Relaxed structures: TiAl3

In TiAl3, one Al atom in 27 (site 2 of 2) was replaced by Pd, Pt or Bi. All runs used one cell of 36 atoms, in which the atoms and the lattice relaxed.

Pd substituting for Al (site 2 of 2) in TiAl3 (I4/mmm), 1 in 27, relaxed in r2SCAN:
{"group": "I-4m2", "cell": {"a": 11.482, "c": 8.542}, "sites": [["Al", "2b", 0, 0, 0.5], ["Al", "2d", 0, 0.5, 0.75], ["Al", "8g", 0.1642, 0.1642, 0], ["Al", "8g", 0.1668, 0.1668, 0.5], ["Al", "8h", 0.1669, 0.3331, 0.25], ["Al", "8i", 0, 0.1631, 0.7593], ["Al", "8i", 0, 0.333, 0.5017], ["Al", "8i", 0, 0.3347, 0.9996], ["Pd", "2a", 0, 0, 0], ["Ti", "2c", 0, 0.5, 0.25], ["Ti", "8h", 0.1667, 0.3333, 0.75], ["Ti", "8i", 0, 0.17, 0.2517]]}

Pd substituting for Al (site 2 of 2) in TiAl3 (I4/mmm), 1 in 27, relaxed in PBEsol:
{"group": "I-4m2", "cell": {"a": 11.453, "c": 8.533}, "sites": [["Al", "2a", 0, 0, 0], ["Al", "2c", 0, 0.5, 0.25], ["Al", "8g", 0.1637, 0.1637, 0.5], ["Al", "8g", 0.1669, 0.1669, 0], ["Al", "8h", 0.1668, 0.3332, 0.75], ["Al", "8i", 0, 0.1626, 0.2595], ["Al", "8i", 0, 0.3328, 0.0019], ["Al", "8i", 0, 0.3348, 0.4995], ["Pd", "2b", 0, 0, 0.5], ["Ti", "2d", 0, 0.5, 0.75], ["Ti", "8h", 0.1667, 0.3333, 0.25], ["Ti", "8i", 0, 0.1701, 0.7519]]}

Pd substituting for Al (site 2 of 2) in TiAl3 (I4/mmm), 1 in 27, relaxed in r2SCAN+SOC:
{"group": "I-4m2", "cell": {"a": 11.481, "c": 8.542}, "sites": [["Al", "2b", 0, 0, 0.5], ["Al", "2c", 0, 0.5, 0.25], ["Al", "8g", 0.1668, 0.1668, 0], ["Al", "8h", 0.1642, 0.3358, 0.75], ["Al", "8h", 0.1668, 0.3332, 0.25], ["Al", "8i", 0, 0.1653, 0.7495], ["Al", "8i", 0, 0.167, 0.2517], ["Al", "8i", 0, 0.3369, 0.5091], ["Pd", "2d", 0, 0.5, 0.75], ["Ti", "2a", 0, 0, 0], ["Ti", "8g", 0.1667, 0.1667, 0.5], ["Ti", "8i", 0, 0.3301, 0.0016]]}

Pd substituting for Al (site 2 of 2) in TiAl3 (I4/mmm), 1 in 27, relaxed in HSE06:
{"group": "I-4m2", "cell": {"a": 11.457, "c": 8.587}, "sites": [["Al", "2b", 0, 0, 0.5], ["Al", "2c", 0, 0.5, 0.25], ["Al", "8g", 0.1669, 0.1669, 0], ["Al", "8h", 0.1636, 0.3364, 0.75], ["Al", "8h", 0.1669, 0.3331, 0.25], ["Al", "8i", 0, 0.1656, 0.7497], ["Al", "8i", 0, 0.1668, 0.252], ["Al", "8i", 0, 0.3376, 0.51], ["Pd", "2d", 0, 0.5, 0.75], ["Ti", "2a", 0, 0, 0], ["Ti", "8g", 0.1667, 0.1667, 0.5], ["Ti", "8i", 0, 0.3295, 0.0026]]}

Pt substituting for Al (site 2 of 2) in TiAl3 (I4/mmm), 1 in 27, relaxed in r2SCAN:
{"group": "I-4m2", "cell": {"a": 11.483, "c": 8.528}, "sites": [["Al", "2b", 0, 0, 0.5], ["Al", "2c", 0, 0.5, 0.25], ["Al", "8g", 0.1669, 0.1669, 0], ["Al", "8h", 0.1643, 0.3357, 0.75], ["Al", "8h", 0.1665, 0.3335, 0.25], ["Al", "8i", 0, 0.1643, 0.7493], ["Al", "8i", 0, 0.1674, 0.2515], ["Al", "8i", 0, 0.3366, 0.5098], ["Pt", "2d", 0, 0.5, 0.75], ["Ti", "2a", 0, 0, 0], ["Ti", "8g", 0.1667, 0.1667, 0.5], ["Ti", "8i", 0, 0.3307, 0.0005]]}

Pt substituting for Al (site 2 of 2) in TiAl3 (I4/mmm), 1 in 27, relaxed in PBEsol:
{"group": "I-4m2", "cell": {"a": 11.455, "c": 8.519}, "sites": [["Al", "2a", 0, 0, 0], ["Al", "2c", 0, 0.5, 0.25], ["Al", "8g", 0.164, 0.164, 0.5], ["Al", "8g", 0.1666, 0.1666, 0], ["Al", "8h", 0.1668, 0.3332, 0.75], ["Al", "8i", 0, 0.163, 0.2599], ["Al", "8i", 0, 0.3325, 0.0017], ["Al", "8i", 0, 0.3356, 0.4992], ["Pt", "2b", 0, 0, 0.5], ["Ti", "2d", 0, 0.5, 0.75], ["Ti", "8h", 0.1667, 0.3333, 0.25], ["Ti", "8i", 0, 0.1694, 0.7506]]}

Pt substituting for Al (site 2 of 2) in TiAl3 (I4/mmm), 1 in 27, relaxed in r2SCAN+SOC:
{"group": "I-4m2", "cell": {"a": 11.483, "c": 8.524}, "sites": [["Al", "2a", 0, 0, 0], ["Al", "2c", 0, 0.5, 0.25], ["Al", "8g", 0.1644, 0.1644, 0.5], ["Al", "8g", 0.1665, 0.1665, 0], ["Al", "8h", 0.1669, 0.3331, 0.75], ["Al", "8i", 0, 0.1636, 0.2597], ["Al", "8i", 0, 0.3325, 0.0014], ["Al", "8i", 0, 0.3358, 0.4993], ["Pt", "2b", 0, 0, 0.5], ["Ti", "2d", 0, 0.5, 0.75], ["Ti", "8h", 0.1667, 0.3333, 0.25], ["Ti", "8i", 0, 0.169, 0.7501]]}

Pt substituting for Al (site 2 of 2) in TiAl3 (I4/mmm), 1 in 27, relaxed in HSE06:
{"group": "I-4m2", "cell": {"a": 11.462, "c": 8.566}, "sites": [["Al", "2b", 0, 0, 0.5], ["Al", "2d", 0, 0.5, 0.75], ["Al", "8g", 0.1638, 0.1638, 0], ["Al", "8g", 0.1667, 0.1667, 0.5], ["Al", "8h", 0.1669, 0.3331, 0.25], ["Al", "8i", 0, 0.1628, 0.7611], ["Al", "8i", 0, 0.3325, 0.5015], ["Al", "8i", 0, 0.3359, 0.9994], ["Pt", "2a", 0, 0, 0], ["Ti", "2c", 0, 0.5, 0.25], ["Ti", "8h", 0.1668, 0.3332, 0.75], ["Ti", "8i", 0, 0.1695, 0.2514]]}

Bi substituting for Al (site 2 of 2) in TiAl3 (I4/mmm), 1 in 27, relaxed in r2SCAN:
{"group": "I-4m2", "cell": {"a": 11.546, "c": 8.618}, "sites": [["Al", "2a", 0, 0, 0], ["Al", "2c", 0, 0.5, 0.25], ["Al", "8g", 0.1656, 0.1656, 0], ["Al", "8g", 0.1741, 0.1741, 0.5], ["Al", "8h", 0.1662, 0.3338, 0.75], ["Al", "8i", 0, 0.172, 0.2327], ["Al", "8i", 0, 0.3322, 0.4991], ["Al", "8i", 0, 0.3359, 0.9979], ["Bi", "2b", 0, 0, 0.5], ["Ti", "2d", 0, 0.5, 0.75], ["Ti", "8h", 0.1672, 0.3328, 0.25], ["Ti", "8i", 0, 0.1671, 0.7516]]}

Bi substituting for Al (site 2 of 2) in TiAl3 (I4/mmm), 1 in 27, relaxed in PBEsol:
{"group": "I-4m2", "cell": {"a": 11.52, "c": 8.605}, "sites": [["Al", "2a", 0, 0, 0], ["Al", "2c", 0, 0.5, 0.25], ["Al", "8g", 0.1654, 0.1654, 0], ["Al", "8g", 0.1742, 0.1742, 0.5], ["Al", "8h", 0.1661, 0.3339, 0.75], ["Al", "8i", 0, 0.1719, 0.2343], ["Al", "8i", 0, 0.3321, 0.4991], ["Al", "8i", 0, 0.3357, 0.9979], ["Bi", "2b", 0, 0, 0.5], ["Ti", "2d", 0, 0.5, 0.75], ["Ti", "8h", 0.1672, 0.3328, 0.25], ["Ti", "8i", 0, 0.167, 0.7515]]}

Bi substituting for Al (site 2 of 2) in TiAl3 (I4/mmm), 1 in 27, relaxed in r2SCAN+SOC:
{"group": "I-4m2", "cell": {"a": 11.544, "c": 8.62}, "sites": [["Al", "2a", 0, 0, 0], ["Al", "2c", 0, 0.5, 0.25], ["Al", "8g", 0.1656, 0.1656, 0], ["Al", "8g", 0.1741, 0.1741, 0.5], ["Al", "8h", 0.1661, 0.3339, 0.75], ["Al", "8i", 0, 0.1721, 0.2326], ["Al", "8i", 0, 0.3321, 0.4991], ["Al", "8i", 0, 0.3359, 0.9979], ["Bi", "2b", 0, 0, 0.5], ["Ti", "2d", 0, 0.5, 0.75], ["Ti", "8h", 0.1672, 0.3328, 0.25], ["Ti", "8i", 0, 0.1669, 0.7515]]}

Bi substituting for Al (site 2 of 2) in TiAl3 (I4/mmm), 1 in 27, relaxed in HSE06:
{"group": "I-4m2", "cell": {"a": 11.525, "c": 8.646}, "sites": [["Al", "2a", 0, 0, 0], ["Al", "2c", 0, 0.5, 0.25], ["Al", "8g", 0.1654, 0.1654, 0], ["Al", "8g", 0.1741, 0.1741, 0.5], ["Al", "8h", 0.1661, 0.3339, 0.75], ["Al", "8i", 0, 0.1718, 0.2342], ["Al", "8i", 0, 0.3322, 0.499], ["Al", "8i", 0, 0.3358, 0.9981], ["Bi", "2b", 0, 0, 0.5], ["Ti", "2d", 0, 0.5, 0.75], ["Ti", "8h", 0.1672, 0.3328, 0.25], ["Ti", "8i", 0, 0.167, 0.7515]]}
